Relaxed structures: Mo

Hydrostatic pressure was applied to Mo. The atoms and the lattice relaxed at each pressure.

Mo (Im-3m), at 2 GPa, relaxed in PBEsol (VASP):
{"group": "Im-3m", "cell": {"a": 3.123}, "sites": [["Mo", "2a", 0, 0, 0]]}

Mo (Im-3m), at 2 GPa, relaxed in PBE (Quantum ESPRESSO):
{"group": "Im-3m", "cell": {"a": 3.15}, "sites": [["Mo", "2a", 0, 0, 0]]}

Mo (Im-3m), at 2 GPa, relaxed in r2SCAN (GPAW):
{"group": "Im-3m", "cell": {"a": 3.145}, "sites": [["Mo", "2a", 0, 0, 0]]}

Mo (Im-3m), at 4 GPa, relaxed in PBEsol (VASP):
{"group": "Im-3m", "cell": {"a": 3.116}, "sites": [["Mo", "2a", 0, 0, 0]]}

Mo (Im-3m), at 4 GPa, relaxed in PBE (Quantum ESPRESSO):
{"group": "Im-3m", "cell": {"a": 3.143}, "sites": [["Mo", "2a", 0, 0, 0]]}

Mo (Im-3m), at 4 GPa, relaxed in r2SCAN (GPAW):
{"group": "Im-3m", "cell": {"a": 3.138}, "sites": [["Mo", "2a", 0, 0, 0]]}

Mo (Im-3m), at 8 GPa, relaxed in PBEsol (VASP):
{"group": "Im-3m", "cell": {"a": 3.103}, "sites": [["Mo", "2a", 0, 0, 0]]}

Mo (Im-3m), at 8 GPa, relaxed in PBE (Quantum ESPRESSO):
{"group": "Im-3m", "cell": {"a": 3.128}, "sites": [["Mo", "2a", 0, 0, 0]]}

Mo (Im-3m), at 8 GPa, relaxed in r2SCAN (GPAW):
{"group": "Im-3m", "cell": {"a": 3.124}, "sites": [["Mo", "2a", 0, 0, 0]]}
